Relaxed structures: SrCaMgS3

In SrCaMgS3, every Mg atom was replaced by Zn or Cd. Each began in the structure of SrCaMgS3, and the atoms and the lattice relaxed within its symmetry.

SrCaMgS3 (C2/c), relaxed in PBEsol (our DFT code):
{"group": "C2/c", "cell": {"a": 6.921, "b": 11.873, "c": 6.911, "beta": 110.37}, "sites": [["Ca", "4e", 0, 0.4152, 0.25], ["Mg", "4e", 0, 0.2512, 0.75], ["S", "4d", 0.25, 0.25, 0.5], ["S", "8f", 0.2376, 0.4013, 0.9993], ["Sr", "4e", 0, 0.0793, 0.25]]}

SrCaMgS3 (C2/c), relaxed in WC (GPAW):
{"group": "C2/c", "cell": {"a": 6.929, "b": 11.89, "c": 6.919, "beta": 110.37}, "sites": [["Ca", "4e", 0, 0.4152, 0.25], ["Mg", "4e", 0, 0.2511, 0.75], ["S", "4d", 0.25, 0.25, 0.5], ["S", "8f", 0.2375, 0.4011, 0.9993], ["Sr", "4e", 0, 0.0792, 0.25]]}

SrCaZnS3 (C2/c), unstable to distortion according to a learned potential, relaxed in r2SCAN (our DFT code):
{"group": "C2/c", "cell": {"a": 7.044, "b": 12.025, "c": 6.992, "beta": 108.58}, "sites": [["Ca", "4e", 0, 0.4085, 0.25], ["S", "4d", 0.25, 0.25, 0.5], ["S", "8f", 0.2288, 0.4081, 0.9888], ["Sr", "4e", 0, 0.0802, 0.25], ["Zn", "4e", 0, 0.3006, 0.75]]}

SrCaCdS3 (C2/c), relaxed in WC (GPAW):
{"group": "C2/c", "cell": {"a": 7.005, "b": 11.931, "c": 6.996, "beta": 109.8}, "sites": [["Ca", "4e", 0, 0.4139, 0.25], ["Cd", "4e", 0, 0.2498, 0.75], ["S", "4d", 0.25, 0.25, 0.5], ["S", "8f", 0.237, 0.4061, 0.9994], ["Sr", "4e", 0, 0.0809, 0.25]]}

SrCaCdS3 (C2/c), relaxed in r2SCAN (our DFT code):
{"group": "C2/c", "cell": {"a": 7.074, "b": 12.078, "c": 7.062, "beta": 109.85}, "sites": [["Ca", "4e", 0, 0.4138, 0.25], ["Cd", "4e", 0, 0.2509, 0.75], ["S", "4d", 0.25, 0.25, 0.5], ["S", "8f", 0.2374, 0.4067, 0.9999], ["Sr", "4e", 0, 0.0814, 0.25]]}

SrCaCdS3 (C2/c), held on the lattice of SrCaMgS3, relaxed in PBEsol (our DFT code):
{"group": "C2/c", "cell": {"a": 6.921, "b": 11.873, "c": 6.911, "beta": 110.37}, "sites": [["Ca", "4e", 0, 0.414, 0.25], ["Cd", "4e", 0, 0.2484, 0.75], ["S", "4d", 0.25, 0.25, 0.5], ["S", "8f", 0.2365, 0.4065, 0.9988], ["Sr", "4e", 0, 0.0806, 0.25]]}

SrCaCdS3 (C2/c), held on the lattice of SrCaMgS3, relaxed in r2SCAN (our DFT code):
{"group": "C2/c", "cell": {"a": 6.989, "b": 11.994, "c": 6.978, "beta": 110.49}, "sites": [["Ca", "4e", 0, 0.4141, 0.25], ["Cd", "4e", 0, 0.2492, 0.75], ["S", "4d", 0.25, 0.25, 0.5], ["S", "8f", 0.2369, 0.4067, 0.9994], ["Sr", "4e", 0, 0.0809, 0.25]]}
